Relaxed structures: TaCuGe2

One point defect at a time was put into TaCuGe2: Ta vacancy; Cu-on-Ta antisite; B interstitial. The perfect cell has 32 atoms. Its lattice was held, and the atoms relaxed.

TaCuGe2 (P4/nmm), relaxed in PBEsol:
{"group": "P4/nmm", "origin": 2, "cell": {"a": 3.664, "c": 8.844}, "sites": [["Cu", "2a", 0.25, 0.75, 0], ["Ge", "2b", 0.25, 0.75, 0.5], ["Ge", "2c", 0.25, 0.25, 0.8146], ["Ta", "2c", 0.25, 0.25, 0.2709]]}

A neutral Ta vacancy in TaCuGe2 (P4/nmm), 32-atom cell, relaxed in r2SCAN:
{"group": "I4mm", "cell": {"a": 7.342, "c": 17.883}, "sites": [["Cu", "8d", 0, 0.2492, 0.5007], ["Cu", "8d", 0, 0.2531, 0.0016], ["Ge", "2a", 0, 0, 0.4085], ["Ge", "2a", 0, 0, 0.9118], ["Ge", "4b", 0, 0.5, 0.4074], ["Ge", "8c", 0.2459, 0.2459, 0.0938], ["Ge", "8d", 0, 0.2449, 0.2462], ["Ge", "8d", 0, 0.2506, 0.7503], ["Ta", "2a", 0, 0, 0.6327], ["Ta", "4b", 0, 0.5, 0.1363], ["Ta", "8c", 0.2498, 0.2498, 0.3635]]}

A neutral Ta vacancy in TaCuGe2 (P4/nmm), 32-atom cell, relaxed in PBEsol:
{"group": "I4mm", "cell": {"a": 7.327, "c": 17.688}, "sites": [["Cu", "8d", 0, 0.2495, 0.5012], ["Cu", "8d", 0, 0.2527, 0.0011], ["Ge", "2a", 0, 0, 0.4084], ["Ge", "2a", 0, 0, 0.9104], ["Ge", "4b", 0, 0.5, 0.4067], ["Ge", "8c", 0.2444, 0.2444, 0.0949], ["Ge", "8d", 0, 0.2449, 0.246], ["Ge", "8d", 0, 0.2506, 0.7502], ["Ta", "2a", 0, 0, 0.6322], ["Ta", "4b", 0, 0.5, 0.1356], ["Ta", "8c", 0.2495, 0.2495, 0.364]]}

A neutral Cu-on-Ta antisite in TaCuGe2 (P4/nmm), 32-atom cell, relaxed in r2SCAN:
{"group": "I4mm", "cell": {"a": 7.342, "c": 17.883}, "sites": [["Cu", "2a", 0, 0, 0.0926], ["Cu", "8d", 0, 0.249, 0.502], ["Cu", "8d", 0, 0.257, 0.0008], ["Ge", "2a", 0, 0, 0.4097], ["Ge", "2a", 0, 0, 0.9106], ["Ge", "4b", 0, 0.5, 0.4079], ["Ge", "8c", 0.2495, 0.2495, 0.0949], ["Ge", "8d", 0, 0.2455, 0.2488], ["Ge", "8d", 0, 0.2511, 0.7525], ["Ta", "2a", 0, 0, 0.6366], ["Ta", "4b", 0, 0.5, 0.1392], ["Ta", "8c", 0.2488, 0.2488, 0.3652]]}

A neutral Cu-on-Ta antisite in TaCuGe2 (P4/nmm), 32-atom cell, relaxed in PBEsol:
{"group": "I4mm", "cell": {"a": 7.327, "c": 17.688}, "sites": [["Cu", "2a", 0, 0, 0.0956], ["Cu", "8d", 0, 0.2496, 0.5022], ["Cu", "8d", 0, 0.2558, 0.0007], ["Ge", "2a", 0, 0, 0.4095], ["Ge", "2a", 0, 0, 0.9092], ["Ge", "4b", 0, 0.5, 0.4071], ["Ge", "8c", 0.2487, 0.2487, 0.0958], ["Ge", "8d", 0, 0.2456, 0.2482], ["Ge", "8d", 0, 0.251, 0.7522], ["Ta", "2a", 0, 0, 0.6358], ["Ta", "4b", 0, 0.5, 0.1383], ["Ta", "8c", 0.2485, 0.2485, 0.3656]]}

A neutral B interstitial in TaCuGe2 (P4/nmm), 32-atom cell, relaxed in r2SCAN:
33
Lattice="0 7.3416 0 -7.3416 0 0 3.6708 3.6708 8.9413" pbc="T T T"
Cu 0 3.671 0
Cu 0 7.342 0.007
Ge -3.671 1.815 1.577
Ge 0 1.839 1.607
Ge -3.671 5.526 1.577
Ge 0 5.502 1.607
Ta -5.474 3.671 2.335
Ta -1.868 3.671 2.335
Ta -5.512 7.342 2.399
Ta -1.83 7.342 2.399
Ge 0 3.671 4.282
Ge -5.491 1.863 4.395
Ge -1.851 1.863 4.395
Ge -3.671 3.671 4.39
Ge -5.491 5.479 4.395
Ge -1.851 5.479 4.395
Ge -3.671 7.342 4.41
Ge 0 7.342 4.362
Ta 0 5.234 6.428
Ta -3.671 5.493 6.426
B 0 7.342 6.428
Ta -3.671 9.19 6.426
Ta 0 9.449 6.428
Ge -1.922 3.671 7.284
Ge 1.922 3.671 7.284
Ge -1.883 7.342 7.254
Ge 1.883 7.342 7.254
Cu 0 3.671 8.882
Cu -1.846 5.515 8.891
Cu 1.846 5.515 8.891
Cu 0 7.342 8.89
Cu -1.846 9.168 8.891
Cu 1.846 9.168 8.891

A neutral B interstitial in TaCuGe2 (P4/nmm), 32-atom cell, relaxed in PBEsol:
33
Lattice="0 7.3273 0 -7.3273 0 0 3.6636 3.6636 8.8441" pbc="T T T"
Cu 0 7.327 0.011
Ge -3.664 1.816 1.571
Ge 0 1.838 1.604
Ge -3.664 5.512 1.571
Ge 0 5.489 1.604
Ta -5.461 3.664 2.296
Ta -1.867 3.664 2.296
Ta -5.502 7.327 2.357
Ta -1.825 7.327 2.357
Ge 0 3.664 4.234
Ge -3.664 3.664 4.342
Ge 0 7.327 4.305
Ge -5.482 1.858 4.351
Ge -1.845 1.858 4.351
Ge -5.482 5.469 4.351
Ge -1.845 5.469 4.351
Ge -3.664 7.327 4.359
Ta 0 5.222 6.376
Ta -3.664 5.483 6.37
B 0 7.327 6.366
Ta -3.664 9.172 6.37
Ta 0 9.433 6.376
Ge -1.921 3.664 7.197
Ge 1.921 3.664 7.197
Ge -1.887 7.327 7.16
Ge 1.887 7.327 7.16
Cu 0 3.664 8.794
Cu -1.843 5.504 8.793
Cu 1.843 5.504 8.793
Cu -3.664 7.327 8.841
Cu 0 7.327 8.771
Cu -1.843 9.15 8.793
Cu 1.843 9.15 8.793
